Relaxed structures: AuInSn

In AuInSn, one Au atom in 8 was replaced by Li or Zn. All runs used one cell of 24 atoms, in which the atoms and the lattice relaxed.

AuInSn (P63mc), relaxed in r2SCAN+SOC:
{"group": "P6_3mc", "cell": {"a": 4.528, "c": 8.151}, "sites": [["Au", "2b", "1/3", "2/3", 0.0052], ["In", "2a", 0, 0, 0.131], ["Sn", "2b", "1/3", "2/3", 0.364]]}

AuInSn (P63mc), relaxed in HSE06:
{"group": "P6_3mc", "cell": {"a": 4.567, "c": 8.082}, "sites": [["Au", "2b", "1/3", "2/3", 0.0033], ["In", "2a", 0, 0, 0.1319], ["Sn", "2b", "1/3", "2/3", 0.3651]]}

Li substituting for Au in AuInSn (P63mc), 1 in 8, relaxed in r2SCAN:
{"group": "P3m1", "cell": {"a": 9.067, "c": 8.184}, "sites": [["Au", "1a", 0, 0, 0.4744], ["Au", "3d", 0.0046, 0.5023, 0.4876], ["Au", "3d", 0.3269, 0.1635, 0.9582], ["In", "1c", "2/3", "1/3", 0.3726], ["In", "1c", "2/3", "1/3", 0.8343], ["In", "3d", 0.1649, 0.3299, 0.3559], ["In", "3d", 0.1921, 0.3842, 0.9056], ["Li", "1b", "1/3", "2/3", 0.2116], ["Sn", "1a", 0, 0, 0.1077], ["Sn", "1b", "1/3", "2/3", 0.6439], ["Sn", "3d", 0.3256, 0.1628, 0.6175], ["Sn", "3d", 0.5168, 0.0335, 0.1265]]}

Li substituting for Au in AuInSn (P63mc), 1 in 8, relaxed in PBEsol:
{"group": "P3m1", "cell": {"a": 9.016, "c": 8.102}, "sites": [["Au", "1b", "1/3", "2/3", 0.5342], ["Au", "3d", 0.1694, 0.3387, 0.0406], ["Au", "3d", 0.3402, 0.1701, 0.509], ["In", "1a", 0, 0, 0.175], ["In", "1a", 0, 0, 0.6102], ["In", "3d", 0.0016, 0.5008, 0.6514], ["In", "3d", 0.5271, 0.0541, 0.0926], ["Li", "1c", "2/3", "1/3", 0.7907], ["Sn", "1b", "1/3", "2/3", 0.8964], ["Sn", "1c", "2/3", "1/3", 0.3603], ["Sn", "3d", 0.1736, 0.3472, 0.3818], ["Sn", "3d", 0.2893, 0.1447, 0.8696]]}

Li substituting for Au in AuInSn (P63mc), 1 in 8, relaxed in r2SCAN+SOC:
{"group": "P3m1", "cell": {"a": 9.045, "c": 8.17}, "sites": [["Au", "1c", "2/3", "1/3", 0.4741], ["Au", "3d", 0.1645, 0.3291, 0.4858], ["Au", "3d", 0.5031, 0.0061, 0.9575], ["In", "1b", "1/3", "2/3", 0.3726], ["In", "1b", "1/3", "2/3", 0.8362], ["In", "3d", 0.2834, 0.1417, 0.9056], ["In", "3d", 0.3371, 0.1685, 0.3576], ["Li", "1a", 0, 0, 0.2157], ["Sn", "1a", 0, 0, 0.6437], ["Sn", "1c", "2/3", "1/3", 0.1067], ["Sn", "3d", 0.1833, 0.3665, 0.1257], ["Sn", "3d", 0.5036, 0.0072, 0.6175]]}

Li substituting for Au in AuInSn (P63mc), 1 in 8, relaxed in HSE06:
{"group": "P3m1", "cell": {"a": 9.105, "c": 8.141}, "sites": [["Au", "1a", 0, 0, 0.4689], ["Au", "3d", 0.0065, 0.5032, 0.4883], ["Au", "3d", 0.3275, 0.1638, 0.9578], ["In", "1c", "2/3", "1/3", 0.386], ["In", "1c", "2/3", "1/3", 0.8276], ["In", "3d", 0.1648, 0.3296, 0.3525], ["In", "3d", 0.1936, 0.3872, 0.9087], ["Li", "1b", "1/3", "2/3", 0.2193], ["Sn", "1a", 0, 0, 0.1032], ["Sn", "1b", "1/3", "2/3", 0.6401], ["Sn", "3d", 0.3219, 0.161, 0.6158], ["Sn", "3d", 0.5206, 0.0413, 0.1279]]}

Zn substituting for Au in AuInSn (P63mc), 1 in 8, relaxed in r2SCAN:
{"group": "P3m1", "cell": {"a": 9.054, "c": 8.209}, "sites": [["Au", "1a", 0, 0, 0.4924], ["Au", "3d", 0.3322, 0.1661, 0.9889], ["Au", "3d", 0.5004, 0.0008, 0.4964], ["In", "1c", "2/3", "1/3", 0.3618], ["In", "1c", "2/3", "1/3", 0.8574], ["In", "3d", 0.168, 0.336, 0.3676], ["In", "3d", 0.1709, 0.3417, 0.8694], ["Sn", "1a", 0, 0, 0.135], ["Sn", "1b", "1/3", "2/3", 0.65], ["Sn", "3d", 0.3317, 0.1658, 0.6338], ["Sn", "3d", 0.5029, 0.0058, 0.136], ["Zn", "1b", "1/3", "2/3", 0.025]]}

Zn substituting for Au in AuInSn (P63mc), 1 in 8, relaxed in PBEsol:
{"group": "P3m1", "cell": {"a": 9.021, "c": 8.078}, "sites": [["Au", "1b", "1/3", "2/3", 0.5113], ["Au", "3d", 0.1672, 0.3343, 0.0107], ["Au", "3d", 0.3334, 0.1667, 0.4991], ["In", "1a", 0, 0, 0.1487], ["In", "1a", 0, 0, 0.6311], ["In", "3d", 0.5023, 0.0047, 0.637], ["In", "3d", 0.5057, 0.0114, 0.1306], ["Sn", "1b", "1/3", "2/3", 0.8683], ["Sn", "1c", "2/3", "1/3", 0.353], ["Sn", "3d", 0.1694, 0.3388, 0.367], ["Sn", "3d", 0.3229, 0.1614, 0.8635], ["Zn", "1c", "2/3", "1/3", 0.965]]}

Zn substituting for Au in AuInSn (P63mc), 1 in 8, relaxed in r2SCAN+SOC:
{"group": "P3m1", "cell": {"a": 9.035, "c": 8.188}, "sites": [["Au", "1b", "1/3", "2/3", 0.5094], ["Au", "3d", 0.1672, 0.3345, 0.013], ["Au", "3d", 0.3321, 0.166, 0.5044], ["In", "1a", 0, 0, 0.1418], ["In", "1a", 0, 0, 0.6364], ["In", "3d", 0.5015, 0.0031, 0.6307], ["In", "3d", 0.5043, 0.0087, 0.129], ["Sn", "1b", "1/3", "2/3", 0.8661], ["Sn", "1c", "2/3", "1/3", 0.3501], ["Sn", "3d", 0.1676, 0.3353, 0.3668], ["Sn", "3d", 0.3263, 0.1632, 0.8643], ["Zn", "1c", "2/3", "1/3", 0.9735]]}

Zn substituting for Au in AuInSn (P63mc), 1 in 8, relaxed in HSE06:
{"group": "P3m1", "cell": {"a": 9.123, "c": 8.104}, "sites": [["Au", "1c", "2/3", "1/3", 0.4891], ["Au", "3d", 0.1669, 0.3339, 0.4993], ["Au", "3d", 0.5005, 0.0011, 0.9884], ["In", "1b", "1/3", "2/3", 0.3673], ["In", "1b", "1/3", "2/3", 0.852], ["In", "3d", 0.3242, 0.1621, 0.8698], ["In", "3d", 0.3288, 0.1644, 0.3666], ["Sn", "1a", 0, 0, 0.6494], ["Sn", "1c", "2/3", "1/3", 0.1314], ["Sn", "3d", 0.1721, 0.3443, 0.1349], ["Sn", "3d", 0.5021, 0.0042, 0.6313], ["Zn", "1a", 0, 0, 0.0381]]}
